Relaxed structures: CeHf

In CeHf, every Hf atom was replaced by Ti or Zr. Each began in the structure of CeHf, and the atoms and the lattice relaxed within its symmetry.

CeHf (R-3m), unstable to distortion according to a learned potential, relaxed in TPSS (VASP):
{"group": "R-3m", "cell": {"a": 3.207, "c": 16.311}, "sites": [["Ce", "3a", 0, 0, 0], ["Hf", "3b", 0, 0, 0.5]]}

CeTi (R-3m), unstable to distortion according to a learned potential, relaxed in TPSS (VASP):
{"group": "R-3m", "cell": {"a": 3.079, "c": 15.666}, "sites": [["Ce", "3a", 0, 0, 0], ["Ti", "3b", 0, 0, 0.5]]}

CeZr (R-3m), unstable to distortion according to a learned potential, relaxed in TPSS (VASP):
{"group": "R-3m", "cell": {"a": 3.244, "c": 16.306}, "sites": [["Ce", "3a", 0, 0, 0], ["Zr", "3b", 0, 0, 0.5]]}

CeTi (R-3m), held on the lattice of CeHf, relaxed in PBEsol (VASP):
{"group": "R-3m", "cell": {"a": 3.171, "c": 16.135}, "sites": [["Ce", "3a", 0, 0, 0], ["Ti", "3b", 0, 0, 0.5]]}

CeTi (R-3m), held on the lattice of CeHf, relaxed in TPSS (VASP):
{"group": "R-3m", "cell": {"a": 3.207, "c": 16.31}, "sites": [["Ce", "3a", 0, 0, 0], ["Ti", "3b", 0, 0, 0.5]]}
